Relaxed structures: In2NAs

One point defect at a time was put into In2NAs: N vacancy (site 2 of 3); As vacancy (site 1 of 3); In vacancy (site 6 of 6). The perfect cell has 24 atoms. Its lattice was held, and the atoms relaxed.

In2NAs (P1), relaxed in r2SCAN+D3(BJ):
24
Lattice="0.0006 -3.8474 -6.3507 -0.0006 -3.8474 6.3507 -10.267 -1.9237 0.0009" pbc="T T T"
As -4.535 -3.849 -4.038
N -8.149 -5.771 -3.858
In -6.063 -5.772 -3.368
In -2.227 -3.846 -2.951
In -8.87 -3.848 -2.903
As -5.882 -5.771 -0.788
N -2.102 -3.847 -0.8
As -5.882 -1.923 -0.788
N -9.176 -7.695 -0.682
N -9.176 -3.848 -0.682
In -1.081 -5.771 -0.267
In -1.081 -1.923 -0.267
In -4.21 -7.694 -0.232
In -4.21 -3.847 -0.232
In -8.363 -5.771 0.265
In -8.363 -1.924 0.265
As -4.535 -3.849 2.313
As -0.945 -5.77 2.353
As -0.945 -1.923 2.353
N -8.149 -5.771 2.492
In -6.063 -5.772 2.983
In -8.87 -3.848 3.448
In -2.227 -3.846 3.4
N -2.102 -3.847 5.551

In2NAs (started in P1), relaxed in HISS:
{"group": "Cm", "cell": {"a": 20.48, "b": 3.826, "c": 6.322, "beta": 90.15}, "sites": [["As", "2a", 0.0469, 0.5, 0.6282], ["As", "2a", 0.2213, 0, 0.6347], ["As", "2a", 0.2858, 0.5, 0.1248], ["In", "2a", 0.0524, 0.5, 0.0409], ["In", "2a", 0.1092, 0, 0.4637], ["In", "2a", 0.2053, 0, 0.034], ["In", "2a", 0.2948, 0.5, 0.5302], ["In", "2a", 0.4058, 0.5, 0.9602], ["In", "2a", 0.4327, 0, 0.4599], ["N", "2a", 0.1027, 0, 0.1261], ["N", "2a", 0.396, 0.5, 0.6089], ["N", "2a", 0.447, 0, 0.1085]]}

A neutral N vacancy (site 2 of 3) in In2NAs (P1), 24-atom cell, relaxed in r2SCAN:
23
Lattice="0.0006 -3.8653 -6.3801 -0.0007 -3.8654 6.3801 -10.3039 -1.9328 0.001" pbc="T T T"
As -4.561 -3.879 -4.043
N -8.184 -5.775 -3.847
In -6.102 -5.797 -3.311
In -8.96 -3.863 -2.992
In -2.239 -3.873 -2.962
N -2.08 -3.843 -0.815
As -5.907 -1.921 -0.751
N -9.222 -7.73 -0.709
As -5.882 -5.812 -0.727
In -1.09 -5.792 -0.319
In -0.858 -1.929 -0.345
In -4.165 -7.755 -0.216
In -4.19 -3.844 -0.234
In -8.447 -5.891 0.278
In -8.461 -1.847 0.285
As -1.018 -5.79 2.324
As -4.575 -3.861 2.323
As -0.965 -1.935 2.322
N -8.179 -5.821 2.523
In -6.091 -5.808 3.042
In -2.258 -3.852 3.419
In -8.939 -3.868 3.453
N -2.066 -3.88 5.564

A neutral N vacancy (site 2 of 3) in In2NAs (P1), 24-atom cell, relaxed in PBEsol:
23
Lattice="0.0026 -3.8207 -6.3633 -0.0029 -3.8206 6.3633 -10.3299 -1.9107 0.0044" pbc="T T T"
As -4.567 -3.841 -4.04
N -8.218 -5.705 -3.805
In -6.141 -5.734 -3.281
In -2.24 -3.83 -2.982
In -8.993 -3.817 -2.887
N -2.08 -3.798 -0.838
N -9.248 -7.64 -0.692
As -5.904 -5.758 -0.699
As -5.938 -1.885 -0.734
In -0.85 -1.909 -0.398
In -1.089 -5.722 -0.334
In -4.182 -3.794 -0.267
In -4.141 -7.671 -0.228
In -8.484 -5.817 0.319
In -8.499 -1.83 0.329
As -0.991 -5.72 2.3
As -4.582 -3.812 2.292
As -0.946 -1.916 2.271
N -8.214 -5.757 2.545
In -6.127 -5.739 3.042
In -2.27 -3.805 3.385
In -8.965 -3.825 3.465
N -2.06 -3.837 5.525

A neutral N vacancy (site 2 of 3) in In2NAs (P1), 24-atom cell, relaxed in r2SCAN+D3(BJ):
23
Lattice="0.0006 -3.8474 -6.3507 -0.0006 -3.8474 6.3507 -10.267 -1.9237 0.0009" pbc="T T T"
As -4.542 -3.864 -4.027
N -8.161 -5.745 -3.822
In -6.083 -5.77 -3.293
In -2.226 -3.856 -2.96
In -8.928 -3.844 -2.935
N -2.068 -3.821 -0.816
N -9.19 -7.693 -0.705
As -5.869 -5.784 -0.717
As -5.899 -1.913 -0.743
In -0.843 -1.919 -0.36
In -1.089 -5.764 -0.319
In -4.151 -7.723 -0.223
In -4.173 -3.823 -0.242
In -8.424 -5.863 0.284
In -8.441 -1.839 0.292
As -1.001 -5.762 2.311
As -4.558 -3.843 2.308
As -0.951 -1.927 2.295
N -8.155 -5.796 2.519
In -6.07 -5.783 3.026
In -8.902 -3.85 3.441
In -2.248 -3.832 3.392
N -2.055 -3.864 5.533

A neutral N vacancy (site 2 of 3) in In2NAs (P1), 24-atom cell, relaxed in HSE06:
23
Lattice="0.0042 -3.8571 -6.3631 -0.0042 -3.8571 6.3631 -10.3051 -1.9285 0.0067" pbc="T T T"
As -4.564 -3.864 -4.027
N -8.186 -5.769 -3.84
In -6.106 -5.783 -3.321
In -2.236 -3.862 -2.962
In -8.945 -3.858 -2.927
N -2.094 -3.844 -0.819
As -5.889 -1.907 -0.752
N -9.221 -7.714 -0.699
As -5.879 -5.797 -0.745
In -1.09 -5.78 -0.31
In -0.94 -1.923 -0.343
In -4.164 -7.719 -0.21
In -4.193 -3.842 -0.233
In -8.402 -5.899 0.302
In -8.418 -1.826 0.302
As -0.998 -5.781 2.326
As -4.583 -3.855 2.316
As -0.974 -1.937 2.32
N -8.183 -5.809 2.523
In -6.101 -5.794 3.035
In -8.942 -3.861 3.435
In -2.263 -3.854 3.4
N -2.082 -3.862 5.541

A neutral As vacancy (site 1 of 3) in In2NAs (P1), 24-atom cell, relaxed in r2SCAN:
23
Lattice="0.0006 -3.8653 -6.3801 -0.0007 -3.8654 6.3801 -10.3039 -1.9328 0.001" pbc="T T T"
As -4.518 -3.886 -4.037
N -8.255 -5.842 -3.882
In -6.111 -5.835 -3.431
In -2.13 -4.282 -2.977
In -8.905 -3.873 -2.97
As -5.898 -5.798 -0.815
N -2.096 -3.902 -0.786
As -5.901 -1.928 -0.777
N -9.231 -3.87 -0.663
In -1.112 -1.928 -0.671
N -9.241 -7.73 -0.643
In -4.218 -7.725 -0.231
In -4.227 -3.865 -0.223
In -1.075 -5.787 -0.091
In -8.388 -5.79 0.254
In -8.417 -1.948 0.251
As -4.46 -3.863 2.355
N -8.202 -5.777 2.505
As -1.084 -5.789 2.566
In -6.067 -5.784 3.018
In -2.076 -3.402 3.404
In -9.012 -3.881 3.486
N -2.088 -3.813 5.596

A neutral As vacancy (site 1 of 3) in In2NAs (P1), 24-atom cell, relaxed in PBEsol:
23
Lattice="0.0026 -3.8207 -6.3633 -0.0029 -3.8206 6.3633 -10.3299 -1.9107 0.0044" pbc="T T T"
As -4.528 -3.816 -4.031
N -8.275 -5.776 -3.871
In -6.13 -5.77 -3.448
In -2.145 -4.233 -2.969
In -8.926 -3.835 -2.949
As -5.926 -5.737 -0.827
N -2.1 -3.858 -0.781
As -5.922 -1.911 -0.753
N -9.248 -3.83 -0.656
In -1.102 -1.906 -0.674
N -9.265 -7.642 -0.638
In -4.209 -7.632 -0.239
In -4.221 -3.834 -0.226
In -1.07 -5.718 -0.088
In -8.411 -5.728 0.262
In -8.447 -1.924 0.258
As -4.451 -3.836 2.351
N -8.236 -5.713 2.502
As -1.082 -5.72 2.562
In -6.116 -5.708 3.028
In -2.075 -3.349 3.397
In -9.051 -3.834 3.481
N -2.09 -3.766 5.584

A neutral As vacancy (site 1 of 3) in In2NAs (P1), 24-atom cell, relaxed in r2SCAN+D3(BJ):
23
Lattice="0.0006 -3.8474 -6.3507 -0.0006 -3.8474 6.3507 -10.267 -1.9237 0.0009" pbc="T T T"
As -4.498 -3.868 -4.019
N -8.229 -5.817 -3.865
In -6.089 -5.814 -3.422
In -2.114 -4.264 -2.97
In -8.867 -3.856 -2.948
As -5.884 -5.77 -0.813
N -2.088 -3.885 -0.782
As -5.885 -1.919 -0.77
N -9.197 -3.853 -0.656
In -1.11 -1.919 -0.651
N -9.21 -7.694 -0.643
In -4.203 -7.687 -0.236
In -4.213 -3.848 -0.227
In -1.073 -5.759 -0.085
In -8.391 -1.936 0.25
In -8.361 -5.766 0.254
As -4.43 -3.848 2.345
N -8.177 -5.748 2.494
As -1.075 -5.762 2.556
In -6.046 -5.754 3.003
In -2.051 -3.381 3.382
In -9.003 -3.864 3.461
N -2.079 -3.793 5.571

A neutral In vacancy (site 6 of 6) in In2NAs (P1), 24-atom cell, spin-polarized, relaxed in r2SCAN (doubtful: the result may have an error that comes from the set-up or the analysis):
23
Lattice="0.0006 -3.8653 -6.3801 -0.0007 -3.8654 6.3801 -10.3039 -1.9328 0.001" pbc="T T T"
As -4.525 -3.769 -4.109
N -8.008 -5.807 -3.456
In -5.921 -5.802 -3.43
In -2.24 -3.852 -2.972
In -8.871 -3.881 -2.894
N -9.384 -7.37 -0.842
As -5.872 -5.826 -0.788
N -9.349 -4.219 -0.828
N -2.206 -3.854 -0.831
As -6.095 -1.893 -0.59
In -4.187 -7.822 -0.303
In -1.135 -5.761 -0.315
In -4.289 -3.779 -0.277
In -1.085 -1.965 -0.319
In -8.376 -5.798 0.292
As -0.881 -5.834 2.294
As -4.5 -3.959 2.303
As -0.924 -1.9 2.3
N -8.152 -5.799 2.535
In -6.098 -5.791 3.191
In -2.17 -3.88 3.364
In -8.893 -3.862 3.462
N -2.082 -3.874 5.519

A neutral In vacancy (site 6 of 6) in In2NAs (P1), 24-atom cell, spin-polarized, relaxed in PBEsol (doubtful: the result may have an error that comes from the set-up or the analysis):
23
Lattice="0.0026 -3.8207 -6.3633 -0.0029 -3.8206 6.3633 -10.3299 -1.9107 0.0044" pbc="T T T"
As -4.54 -3.7 -4.121
N -8.014 -5.739 -3.463
In -5.958 -5.735 -3.458
In -2.273 -3.807 -2.959
In -8.865 -3.864 -2.864
N -9.414 -7.298 -0.818
As -5.904 -5.769 -0.781
N -9.372 -4.158 -0.806
N -2.213 -3.808 -0.825
As -6.131 -1.861 -0.559
In -4.176 -7.739 -0.329
In -1.121 -5.7 -0.327
In -4.291 -3.731 -0.288
In -1.078 -1.941 -0.332
In -8.425 -5.745 0.316
As -0.855 -5.776 2.284
As -4.507 -3.934 2.29
As -0.898 -1.867 2.288
N -8.191 -5.729 2.545
In -6.147 -5.721 3.201
In -2.182 -3.835 3.35
In -8.894 -3.784 3.491
N -2.086 -3.831 5.499

A neutral In vacancy (site 6 of 6) in In2NAs (P1), 24-atom cell, spin-polarized, relaxed in r2SCAN+D3(BJ) (doubtful: the result may have an error that comes from the set-up or the analysis):
23
Lattice="0.0006 -3.8474 -6.3507 -0.0006 -3.8474 6.3507 -10.267 -1.9237 0.0009" pbc="T T T"
As -4.505 -3.742 -4.095
N -7.979 -5.78 -3.452
In -5.897 -5.775 -3.438
In -2.231 -3.834 -2.959
In -8.829 -3.861 -2.874
N -9.348 -7.343 -0.83
As -5.86 -5.8 -0.796
N -9.309 -4.19 -0.814
N -2.201 -3.834 -0.823
As -6.098 -1.884 -0.568
In -4.182 -7.787 -0.313
In -1.136 -5.737 -0.312
In -4.284 -3.761 -0.284
In -1.081 -1.953 -0.317
In -8.345 -5.771 0.298
As -0.865 -5.81 2.283
As -4.479 -3.949 2.29
As -0.912 -1.889 2.289
N -8.121 -5.772 2.527
In -6.076 -5.764 3.19
In -2.156 -3.863 3.342
In -8.853 -3.845 3.452
N -2.08 -3.857 5.493
